Relaxed structures: CoNiGeSi

One point defect at a time was put into CoNiGeSi: Ni vacancy; Si-on-Ni antisite; Si-on-Ge antisite. The perfect cell has 32 atoms. Its lattice was held, and the atoms relaxed.

A neutral Si-on-Ni antisite in CoNiGeSi (Pmn21), 32-atom cell, relaxed in PBEsol:
32
Lattice="0 5.2669 5.7833 0 -5.2669 5.7833 6.4179 -5.2669 0" pbc="T T T"
Si 3.253 -3.057 0.508
Ni 1.725 -1.437 1.073
Co 5.014 -3.889 1.887
Ge 0 -0.486 2.381
Si 1.592 -2.345 3.333
Si 4.624 -2.139 3.315
Si 0 1.622 3.819
Ni 3.22 -3.86 4.032
Co 0 -1.395 4.642
Co 0 3.853 4.612
Co 3.334 -6.625 4.694
Co 3.084 -1.358 4.694
Ge 1.619 -5.006 5.331
Ge 4.799 0.261 5.331
Ge 4.859 -4.957 5.362
Ge 1.559 0.31 5.362
Si 0 -2.953 6.185
Si 3.165 -3.057 6.291
Si 0 2.406 6.305
Ni 4.738 -6.675 6.902
Ni 1.679 -1.408 6.902
Ni 4.693 -1.437 6.857
Co 4.923 -3.951 7.549
Co 1.495 1.316 7.549
Co 1.404 -3.889 7.67
Ge 3.161 -5.462 8.215
Ge 0 -0.386 8.235
Ge 3.257 -0.195 8.215
Si 4.826 -2.345 9.117
Si 1.794 -2.139 9.098
Ni 3.198 -3.86 9.816
Ni 0 1.339 9.786

A neutral Si-on-Ge antisite in CoNiGeSi (Pmn21), 32-atom cell, relaxed in PBEsol:
32
Lattice="0 5.2669 5.7833 0 -5.2669 5.7833 6.4179 -5.2669 0" pbc="T T T"
Si 3.204 -2.98 0.488
Ni 1.604 -1.406 1.098
Co 4.857 -3.916 1.771
Ge 0 -0.327 2.468
Si 1.601 -2.309 3.336
Si 4.815 -2.268 3.336
Ni 3.228 -3.86 3.997
Ni 0 1.417 3.983
Co 0 3.957 4.635
Co 3.227 -6.62 4.67
Co 0 -1.35 4.66
Co 3.19 -1.353 4.67
Ge 1.622 -4.951 5.345
Ge 4.796 0.315 5.345
Ge 4.824 -4.956 5.353
Ge 1.594 0.311 5.353
Si 0 -2.982 6.202
Si 0 2.313 6.19
Si 3.214 -2.98 6.272
Ni 4.857 -6.652 6.914
Ni 1.561 -1.385 6.914
Ni 4.814 -1.406 6.881
Co 4.909 -3.952 7.562
Co 1.561 -3.916 7.555
Co 1.509 1.315 7.562
Ge 3.21 -5.557 8.227
Ge 3.208 -0.29 8.227
Si 0 -0.343 8.276
Si 1.603 -2.268 9.12
Si 4.817 -2.309 9.119
Ni 3.19 -3.86 9.78
Ni 0 1.366 9.757
